Relaxed structures: Sn

In pure Sn, one Sn atom in 32 was replaced by Ru, Hf or Ir. All runs used one cell of 32 atoms, in which the atoms and the lattice relaxed.

Sn (Fd-3m), relaxed in r2SCAN+SOC:
{"group": "Fd-3m", "origin": 2, "cell": {"a": 6.565}, "sites": [["Sn", "8b", 0.125, 0.125, 0.625]]}

Ru substituting for Sn in Sn (Fd-3m), 1 in 32, relaxed in r2SCAN:
{"group": "I-43m", "cell": {"a": 13.047}, "sites": [["Ru", "2a", 0, 0, 0], ["Sn", "6b", 0, 0, 0.5], ["Sn", "8c", 0.114, 0.114, 0.114], ["Sn", "24g", 0.0007, 0.2472, 0.2472], ["Sn", "24g", 0.1254, 0.3738, 0.3738]]}

Ru substituting for Sn in Sn (Fd-3m), 1 in 32, relaxed in PBEsol:
{"group": "I-43m", "cell": {"a": 12.991}, "sites": [["Ru", "2a", 0, 0, 0], ["Sn", "6b", 0, 0, 0.5], ["Sn", "8c", 0.1131, 0.1131, 0.1131], ["Sn", "24g", 0.0013, 0.2471, 0.2471], ["Sn", "24g", 0.1256, 0.3738, 0.3738]]}

Hf substituting for Sn in Sn (Fd-3m), 1 in 32, relaxed in r2SCAN:
{"group": "I-43m", "cell": {"a": 13.146}, "sites": [["Hf", "2a", 0, 0, 0], ["Sn", "6b", 0, 0, 0.5], ["Sn", "8c", 0.1252, 0.1252, 0.1252], ["Sn", "24g", 0.0014, 0.2508, 0.2508], ["Sn", "24g", 0.1242, 0.1242, 0.6259]]}

Hf substituting for Sn in Sn (Fd-3m), 1 in 32, relaxed in PBEsol:
{"group": "I-43m", "cell": {"a": 13.088}, "sites": [["Hf", "2a", 0, 0, 0], ["Sn", "6b", 0, 0, 0.5], ["Sn", "8c", 0.1247, 0.1247, 0.1247], ["Sn", "24g", 0.0016, 0.2508, 0.2508], ["Sn", "24g", 0.1241, 0.1241, 0.6261]]}

Ir substituting for Sn in Sn (Fd-3m), 1 in 32, relaxed in r2SCAN:
{"group": "I-43m", "cell": {"a": 13.058}, "sites": [["Ir", "2a", 0, 0, 0], ["Sn", "6b", 0, 0, 0.5], ["Sn", "8c", 0.1135, 0.1135, 0.1135], ["Sn", "24g", 0.0006, 0.2471, 0.2471], ["Sn", "24g", 0.1255, 0.3738, 0.3738]]}

Ir substituting for Sn in Sn (Fd-3m), 1 in 32, relaxed in PBEsol:
{"group": "I-43m", "cell": {"a": 13.004}, "sites": [["Ir", "2a", 0, 0, 0], ["Sn", "6b", 0, 0, 0.5], ["Sn", "8c", 0.113, 0.113, 0.113], ["Sn", "24g", 0.0012, 0.2471, 0.2471], ["Sn", "24g", 0.1257, 0.3739, 0.3739]]}

Ir substituting for Sn in Sn (Fd-3m), 1 in 32, relaxed in r2SCAN+SOC:
{"group": "I-43m", "cell": {"a": 13.054}, "sites": [["Ir", "2a", 0, 0, 0], ["Sn", "6b", 0, 0, 0.5], ["Sn", "8c", 0.1135, 0.1135, 0.1135], ["Sn", "24g", 0.0007, 0.2472, 0.2472], ["Sn", "24g", 0.1255, 0.3738, 0.3738]]}
